Relaxed structures: LaTlI

Sheets with different numbers of (0001) layers were taken from layered LaTlI, stacked as in the bulk. Indices refer to the conventional cell of the ordered crystal (P-3m1). Each sheet stands free in vacuum, and its atoms and in-plane lattice relaxed.

LaTlI (P-3m1), relaxed in rVV10 (our DFT code):
{"group": "P-3m1", "cell": {"a": 4.81, "c": 11.328}, "sites": [["I", "2d", "1/3", "2/3", 0.6359], ["La", "2c", 0, 0, 0.1967], ["Tl", "2d", "1/3", "2/3", 0.0521]]}

LaTlI (P-3m1), relaxed in HSE06+D3 (VASP):
{"group": "P-3m1", "cell": {"a": 4.713, "c": 11.649}, "sites": [["I", "2d", "1/3", "2/3", 0.6474], ["La", "2c", 0, 0, 0.1891], ["Tl", "2d", "1/3", "2/3", 0.0468]]}

LaTlI (P-3m1), relaxed in LDA (CP2K):
{"group": "P-3m1", "cell": {"a": 4.663, "c": 11.222}, "sites": [["I", "2d", "1/3", "2/3", 0.6387], ["La", "2c", 0, 0, 0.1934], ["Tl", "2d", "1/3", "2/3", 0.0483]]}

A sheet of LaTlI (P-3m1), 1 layer, relaxed in r2SCAN+D3(BJ) (our DFT code):
6
Lattice="4.7136 0 0 -2.3568 4.0821 0 0 0 21.248" pbc="T T F"
I 0 2.721 6.472
La 0 0 8.405
Tl 2.357 1.361 10.064
Tl 0 2.721 11.184
La 0 0 12.843
I 2.357 1.361 14.776

A sheet of LaTlI (P-3m1), 1 layer, relaxed in rVV10 (our DFT code):
6
Lattice="4.7975 0 0 -2.3988 4.1548 0 0 0 21.248" pbc="T T F"
I 0 2.77 6.469
La 0 0 8.385
Tl 2.399 1.385 10.032
Tl 0 2.77 11.216
La 0 0 12.863
I 2.399 1.385 14.779

A sheet of LaTlI (P-3m1), 1 layer, relaxed in HSE06+D3 (VASP):
6
Lattice="4.7096 0 0 -2.3548 4.0787 0 0 0 21.248" pbc="T T F"
I 0 2.719 6.495
La 0 0 8.414
Tl 2.355 1.36 10.078
Tl 0 2.719 11.17
La 0 0 12.834
I 2.355 1.36 14.753

A sheet of LaTlI (P-3m1), 1 layer, relaxed in LDA (CP2K):
6
Lattice="4.6577 0 0 -2.3288 4.0337 0 0 0 21.248" pbc="T T F"
I 0 2.689 6.564
La 0 0 8.45
Tl 2.329 1.345 10.081
Tl 0 2.689 11.167
La 0 0 12.798
I 2.329 1.345 14.684

A sheet of LaTlI (P-3m1), 2 layers, relaxed in r2SCAN+D3(BJ) (our DFT code):
12
Lattice="4.7172 0 0 -2.3586 4.0852 0 0 0 32.5754" pbc="T T F"
I 0 2.723 6.387
La 0 0 8.317
Tl 2.359 1.362 9.974
Tl 0 2.723 11.091
La 0 0 12.742
I 2.359 1.362 14.658
I 0 2.723 17.917
La 0 0 19.833
Tl 2.359 1.362 21.484
Tl 0 2.723 22.601
La 0 0 24.258
I 2.359 1.362 26.189

A sheet of LaTlI (P-3m1), 2 layers, relaxed in rVV10 (our DFT code):
12
Lattice="4.8046 0 0 -2.4023 4.1609 0 0 0 32.5754" pbc="T T F"
I 0 2.774 6.477
La 0 0 8.387
Tl 2.402 1.387 10.03
Tl 0 2.774 11.212
La 0 0 12.852
I 2.402 1.387 14.749
I 0 2.774 17.826
La 0 0 19.724
Tl 2.402 1.387 21.363
Tl 0 2.774 22.545
La 0 0 24.188
I 2.402 1.387 26.098

A sheet of LaTlI (P-3m1), 2 layers, relaxed in HSE06+D3 (VASP):
12
Lattice="4.713 0 0 -2.3565 4.0816 0 0 0 32.5754" pbc="T T F"
I 0 2.721 6.347
La 0 0 8.263
Tl 2.357 1.361 9.925
Tl 0 2.721 11.014
La 0 0 12.672
I 2.357 1.361 14.575
I 0 2.721 18
La 0 0 19.904
Tl 2.357 1.361 21.562
Tl 0 2.721 22.651
La 0 0 24.312
I 2.357 1.361 26.229

A sheet of LaTlI (P-3m1), 2 layers, relaxed in LDA (CP2K):
12
Lattice="4.6604 0 0 -2.3302 4.0361 0 0 0 32.5754" pbc="T T F"
I 0 2.691 6.617
La 0 0 8.502
Tl 2.33 1.345 10.132
Tl 0 2.691 11.216
La 0 0 12.846
I 2.33 1.345 14.731
I 0 2.691 17.844
La 0 0 19.729
Tl 2.33 1.345 21.359
Tl 0 2.691 22.444
La 0 0 24.073
I 2.33 1.345 25.958
